Computed properties of Mg3ZnW4O16 (C2)

Mg3ZnW4O16 was modelled from ZnWO4 (P2/c) by replacing 75% of the Zn by Mg in an ordered pattern.

Method
We optimised the atoms and lattice with plane-wave HSE06 in VASP, keeping the symmetry. For comparison we relaxed it with r2SCAN (VASP) and the machine-learned potential PET-OMAD-S.

Computing times, on virtual CPUs of a shared Intel Xeon server
Method | k-points | One run
HSE06 (VASP) | 2×2×2 | 14 min on 16 CPUs
r2SCAN (VASP) | 4×4×4 | 4.2 min on 16 CPUs
PET-OMAD-S | n/a | under 1 s on 1 CPU
One run is the wall time to compute the 24-atom cell from scratch, at fixed geometry with those k-points, plus any analysis of its bands, orbitals and charges, which differs between methods. Semilocal runs correct the energies, forces and stresses of HSE06 (VASP) for a coarse k-mesh, and a single run's time leaves them out.

Spin-orbit coupling is left out of the properties listed below, though the crystal holds W. The HSE06 k-mesh is coarse, which can put its gap about 0.1 eV off.

Structure
data_Mg3ZnW4O16
_symmetry_space_group_name_H-M 'C2'
_symmetry_Int_Tables_number 5
_cell_length_a 9.388
_cell_length_b 11.398
_cell_length_c 6.766
_cell_angle_alpha 90
_cell_angle_beta 133.24
_cell_angle_gamma 90
loop_
_atom_site_label
_atom_site_fract_x
_atom_site_fract_y
_atom_site_fract_z
O1 0.3015 0.3114 0.3473
O2 0.1958 0.3128 0.6486
O3 0.0536 0.4375 0.8506
O4 0.4454 0.4366 0.1473
O5 0.4865 0.1785 0.1866
O6 0.015 0.1782 0.8144
O7 0.2356 0.0718 0.6867
O8 0.2642 0.0708 0.3148
Mg1 0.2509 0.2895 0.0006
Mg2 0 0.4606 0.5
Zn1 0 0.9651 0.5
W1 0 0.5346 0
W2 0 0.0349 0
W3 0.2494 0.2154 0.4992

Properties
Property | Method and value
Band gap (eV) | HSE06 gives 4.76, r2SCAN gives 3.59
Formation energy (eV/atom) | HSE06 gives −2.345, r2SCAN gives −2.543
Volume per atom (Å³) | HSE06 gives 10.99, r2SCAN gives 10.97, PET-OMAD-S gives 10.96
Bulk modulus (GPa) | PET-OMAD-S gives 143

In HSE06 the gap is indirect; the conduction edge is mainly W d.

Experiment
A sample of this composition has been made, with a cell that fits P2/c (Krutyak et al., 2020).

Stability
At 0 K, PET-OMAD-S finds no imaginary vibration at the zone centre.